Relaxed structures: GaAlAs2

In GaAlAs2, one As atom in 16 (next to 3 Al and 1 Ga) was replaced by Si, S or Ge. All runs used one cell of 32 atoms, in which the atoms and the lattice relaxed.

GaAlAs2 (Pmn21), relaxed in r2SCAN+rVV10:
{"group": "Pmn2_1", "cell": {"a": 4.0, "b": 7.998, "c": 5.656}, "sites": [["Al", "2a", 0, 0.1251, 0.0008], ["As", "2a", 0, 0.3748, 0.7494], ["As", "2a", 0, 0.8749, 0.7504], ["Ga", "2a", 0, 0.6241, 0.9994]]}

Si substituting for As (next to 3 Al and 1 Ga) in GaAlAs2 (Pmn21), 1 in 16, relaxed in r2SCAN:
32
Lattice="-8.0272 0.0016 -5.6741 8.0272 0.0016 -5.6741 0 -8.0223 -5.6718" pbc="T T T"
Al -2.012 -7.019 -14.18
Al 2.007 -7.02 -14.171
As -4.016 -7.013 -12.759
As -0.007 -7.017 -12.767
As 4.021 -7.017 -12.767
As 0.011 -3.012 -12.77
Ga 0.002 -5.009 -11.35
Ga 4.011 -5.009 -11.35
Ga -4.019 -5.001 -11.345
Al 0.005 -1.004 -11.349
As -6.02 -5.016 -9.919
As -2.006 -5.016 -9.93
As 2.007 -5.013 -9.925
As 6.02 -5.016 -9.93
As -1.998 -1.005 -9.931
As 2.007 -1.002 -9.927
Ga -6.02 -2.951 -8.561
Al -2.001 -7.021 -8.506
Al 2.007 -7.046 -8.521
Ga -2.016 -3.013 -8.513
Ga 2.007 -3.011 -8.507
Ga 6.029 -3.013 -8.513
As 0.002 -7.014 -7.085
As -4.024 -3.013 -7.096
As -0.006 -3.004 -7.094
As 4.019 -3.004 -7.094
Ga 0.006 -5.003 -5.671
Al -4.018 -1.006 -5.675
Al 0.023 -0.998 -5.648
Al 3.991 -0.998 -5.648
As -2.015 -1.007 -4.257
Si 2.007 -1.006 -4.257

Si substituting for As (next to 3 Al and 1 Ga) in GaAlAs2 (Pmn21), 1 in 16, relaxed in PBE:
32
Lattice="-8.1161 0.0009 -5.7354 8.1161 0.0009 -5.7354 0 -8.1104 -5.7341" pbc="T T T"
Al -2.034 -7.102 -14.335
Al 2.029 -7.101 -14.326
As -4.062 -7.097 -12.905
As -0.007 -7.104 -12.909
As 4.065 -7.104 -12.909
As 0.014 -3.041 -12.905
Ga -4.065 -5.063 -11.467
Ga 0.003 -5.069 -11.474
Ga 4.055 -5.069 -11.474
Al 0.004 -1.014 -11.472
As -6.087 -5.073 -10.019
As -2.028 -5.076 -10.033
As 2.029 -5.075 -10.026
As 6.086 -5.076 -10.033
As -2.022 -1.012 -10.045
As 2.029 -1.009 -10.04
Ga -6.087 -2.971 -8.66
Al -2.024 -7.103 -8.599
Al 2.029 -7.133 -8.619
Ga -2.038 -3.042 -8.603
Ga 2.029 -3.04 -8.599
Ga 6.096 -3.042 -8.603
As 0.004 -7.098 -7.17
As -4.072 -3.042 -7.17
As -0.005 -3.032 -7.163
As 4.063 -3.032 -7.163
Ga 0.006 -5.064 -5.732
Al -4.062 -1.015 -5.737
Al 0.029 -1.008 -5.704
Al 4.029 -1.008 -5.704
As -2.036 -1.013 -4.31
Si 2.029 -1.008 -4.31

Si substituting for As (next to 3 Al and 1 Ga) in GaAlAs2 (Pmn21), 1 in 16, relaxed in r2SCAN+rVV10:
32
Lattice="-8.0027 0.0015 -5.6567 8.0027 0.0015 -5.6567 0 -7.9995 -5.6546" pbc="T T T"
Al -2.007 -6.999 -14.137
Al 2.001 -6.999 -14.127
As -4.004 -6.992 -12.719
As -0.008 -6.997 -12.726
As 4.009 -6.997 -12.726
As 0.011 -3.005 -12.732
Ga -4.007 -4.986 -11.31
Ga 0.002 -4.995 -11.316
Ga 3.999 -4.995 -11.316
Al 0.005 -1.003 -11.314
As -6.002 -5.001 -9.889
As -2 -5.001 -9.901
As 2.001 -4.997 -9.896
As 6.002 -5.001 -9.901
As -1.992 -1.003 -9.9
As 2.001 -1 -9.895
Al -1.995 -7 -8.48
Al 2.001 -7.023 -8.495
Ga -2.01 -3.005 -8.487
Ga 2.001 -3.002 -8.482
Ga 6.011 -3.005 -8.487
Ga -6.002 -2.945 -8.535
As 0.002 -6.993 -7.062
As -4.012 -3.007 -7.076
As -0.006 -2.997 -7.073
As 4.007 -2.997 -7.073
Ga 0.006 -4.988 -5.654
Al -4.007 -1.004 -5.658
Al 0.022 -0.997 -5.631
Al 3.979 -0.997 -5.631
As -2.01 -1.005 -4.243
Si 2.001 -1.003 -4.241

S substituting for As (next to 3 Al and 1 Ga) in GaAlAs2 (Pmn21), 1 in 16, relaxed in r2SCAN:
32
Lattice="-8.0181 0.014 -5.6645 8.0181 0.014 -5.6645 0 -8.0247 -5.6446" pbc="T T T"
Al -1.998 -7 -14.137
Al 2.005 -6.999 -14.147
As -4.017 -7.024 -12.751
As 0.012 -7.001 -12.72
As 3.997 -7.001 -12.72
As -0.012 -2.969 -12.733
Ga -4.008 -4.997 -11.33
Ga -0.01 -4.985 -11.314
Ga 4.019 -4.985 -11.314
Al -0.009 -0.97 -11.318
As -6.014 -5.018 -9.921
As -2.013 -5.008 -9.891
As 2.005 -5.014 -9.913
As 6.022 -5.008 -9.891
As -2.033 -0.981 -9.905
As 2.005 -0.985 -9.91
Al -2.011 -7.014 -8.472
Al 2.005 -7.008 -8.506
Ga -1.994 -2.994 -8.483
Ga 2.005 -3.004 -8.5
Ga 6.003 -2.994 -8.483
Ga -6.014 -3.07 -8.449
As 0.008 -7.038 -7.086
As -3.997 -2.983 -7.068
As 0.024 -2.985 -7.055
As 3.985 -2.985 -7.055
Ga -0.001 -5.011 -5.665
Al -4 -0.984 -5.654
Al 0.022 -0.969 -5.66
Al 3.987 -0.969 -5.66
S 2.005 -0.939 -4.283
As -1.976 -0.995 -4.241

S substituting for As (next to 3 Al and 1 Ga) in GaAlAs2 (Pmn21), 1 in 16, relaxed in PBE:
32
Lattice="-8.111 0.0115 -5.7349 8.111 0.0115 -5.7349 0 -8.1138 -5.7187" pbc="T T T"
Al -2.022 -7.086 -14.317
Al 2.028 -7.086 -14.328
As -4.064 -7.11 -12.92
As 0.013 -7.088 -12.889
As 4.042 -7.088 -12.889
As -0.018 -3.001 -12.884
Ga -4.052 -5.061 -11.473
Ga -0.008 -5.051 -11.455
Ga 4.064 -5.051 -11.455
Al -0.01 -0.979 -11.461
As -6.083 -5.079 -10.044
As -2.034 -5.07 -10.011
As 2.028 -5.077 -10.033
As 6.09 -5.07 -10.011
As -2.056 -0.988 -10.036
As 2.028 -0.994 -10.042
Al -2.033 -7.098 -8.582
Al 2.028 -7.099 -8.619
Ga -2.015 -3.024 -8.59
Ga 2.028 -3.036 -8.604
Ga 6.071 -3.024 -8.59
Ga -6.083 -3.11 -8.544
As 0.008 -7.122 -7.185
As -4.037 -3.012 -7.15
As 0.025 -3.015 -7.139
As 4.031 -3.015 -7.139
Ga -0.003 -5.072 -5.738
Al -4.046 -0.99 -5.726
Al 0.026 -0.98 -5.73
Al 4.03 -0.98 -5.73
As -1.999 -1 -4.301
S 2.028 -0.955 -4.338

S substituting for As (next to 3 Al and 1 Ga) in GaAlAs2 (Pmn21), 1 in 16, relaxed in r2SCAN+rVV10:
32
Lattice="-7.9858 0.0182 -5.6426 7.9858 0.0182 -5.6426 0 -7.9998 -5.6169" pbc="T T T"
Al -1.989 -6.971 -14.076
Al 1.996 -6.969 -14.088
As -4.001 -6.996 -12.694
As 0.012 -6.972 -12.663
As 3.98 -6.972 -12.663
As -0.01 -2.954 -12.683
Ga -3.992 -4.974 -11.284
Ga -0.01 -4.96 -11.268
Ga 4.003 -4.96 -11.268
Al -0.01 -0.959 -11.275
As -5.989 -4.999 -9.879
As 1.996 -4.994 -9.873
As -2.026 -0.974 -9.864
As 1.996 -0.978 -9.869
As -2.006 -4.989 -9.849
As 5.998 -4.989 -9.849
Al 1.996 -6.983 -8.47
Ga 1.996 -2.992 -8.467
Al -2.004 -6.989 -8.434
Ga -5.989 -3.051 -8.422
Ga -1.987 -2.981 -8.448
Ga 5.98 -2.981 -8.448
As 0.008 -7.014 -7.052
As -3.983 -2.972 -7.04
As 0.024 -2.973 -7.025
As 3.969 -2.973 -7.025
Ga -0.001 -4.992 -5.641
Al -3.983 -0.977 -5.632
Al 0.023 -0.961 -5.637
Al 3.97 -0.961 -5.637
S 1.996 -0.938 -4.261
As -1.967 -0.993 -4.221

Ge substituting for As (next to 3 Al and 1 Ga) in GaAlAs2 (Pmn21), 1 in 16, relaxed in r2SCAN:
32
Lattice="-8.0376 0.0002 -5.6744 8.0376 0.0002 -5.6744 0 -8.0274 -5.674" pbc="T T T"
Al -2.016 -7.026 -14.183
Al 2.009 -7.03 -14.173
As -4.019 -7.018 -12.761
As -0.008 -7.022 -12.771
As 4.027 -7.022 -12.771
As 0.008 -3.016 -12.77
Ga 0.001 -5.015 -11.35
Ga 4.018 -5.015 -11.35
Ga -4.023 -5.007 -11.345
Al 0.008 -1.008 -11.348
As -6.028 -5.025 -9.923
As -2.009 -5.021 -9.933
As 2.009 -5.014 -9.928
As 6.028 -5.021 -9.933
As -1.995 -1.008 -9.931
As 2.009 -1.005 -9.928
Al -2.003 -7.026 -8.509
Al 2.009 -7.037 -8.512
Ga -6.028 -2.972 -8.55
Ga -2.018 -3.018 -8.515
Ga 2.009 -3.011 -8.507
Ga 6.037 -3.018 -8.515
As 0 -7.019 -7.086
As -4.027 -3.016 -7.096
As -0.007 -3.009 -7.097
As 4.025 -3.009 -7.097
Ga 0.004 -5.007 -5.671
Al -4.026 -1.008 -5.674
Al 0.005 -1.002 -5.656
Al 4.013 -1.002 -5.656
As -2.023 -1.008 -4.257
Ge 2.009 -0.998 -4.266

Ge substituting for As (next to 3 Al and 1 Ga) in GaAlAs2 (Pmn21), 1 in 16, relaxed in PBE:
32
Lattice="-8.1284 0 -5.7385 8.1284 0 -5.7385 0 -8.1176 -5.7386" pbc="T T T"
Al -2.039 -7.109 -14.346
Al 2.032 -7.113 -14.335
As -4.064 -7.103 -12.911
As -0.009 -7.107 -12.922
As 4.073 -7.107 -12.922
As 0.01 -3.047 -12.91
Ga -4.068 -5.069 -11.472
Ga 0.001 -5.076 -11.478
Ga 4.063 -5.076 -11.478
Al 0.008 -1.017 -11.477
As -6.096 -5.085 -10.028
As -2.032 -5.081 -10.039
As 2.032 -5.076 -10.034
As 6.096 -5.081 -10.039
As -2.018 -1.015 -10.049
As 2.032 -1.011 -10.046
Al -2.026 -7.108 -8.607
Al 2.032 -7.118 -8.608
Ga -6.096 -2.997 -8.649
Ga -2.041 -3.048 -8.608
Ga 2.032 -3.041 -8.603
Ga 6.105 -3.048 -8.608
As 0 -7.103 -7.172
As -4.074 -3.047 -7.172
As -0.006 -3.039 -7.171
As 4.071 -3.039 -7.171
Ga 0.004 -5.069 -5.733
Al -4.072 -1.017 -5.739
Al 0.004 -1.01 -5.721
Al 4.06 -1.01 -5.721
As -2.046 -1.015 -4.311
Ge 2.032 -1 -4.323

Ge substituting for As (next to 3 Al and 1 Ga) in GaAlAs2 (Pmn21), 1 in 16, relaxed in r2SCAN+rVV10:
32
Lattice="-8.0124 0.0003 -5.6571 8.0124 0.0003 -5.6571 0 -8.0034 -5.6566" pbc="T T T"
Al -2.01 -7.004 -14.141
Al 2.003 -7.007 -14.129
As -4.007 -6.996 -12.72
As -0.009 -7 -12.731
As 4.015 -7 -12.731
As 0.008 -3.009 -12.733
Ga -4.01 -4.99 -11.31
Ga 0.001 -5 -11.316
Ga 4.005 -5 -11.316
Al 0.008 -1.006 -11.314
As -6.009 -5.008 -9.893
As -2.003 -5.004 -9.903
As 2.003 -4.997 -9.899
As 6.009 -5.004 -9.903
As -1.989 -1.006 -9.9
As 2.003 -1.002 -9.896
Al -1.996 -7.004 -8.484
Al 2.003 -7.014 -8.486
Ga -6.009 -2.964 -8.524
Ga -2.012 -3.01 -8.489
Ga 2.003 -3.003 -8.482
Ga 6.018 -3.01 -8.489
As 0 -6.996 -7.063
As -4.014 -3.009 -7.076
As -0.007 -3.001 -7.077
As 4.013 -3.001 -7.077
Ga 0.004 -4.991 -5.653
Al -4.014 -1.006 -5.657
Al 0.006 -1 -5.639
Al 4 -1 -5.639
Ge 2.003 -0.995 -4.251
As -2.017 -1.006 -4.243
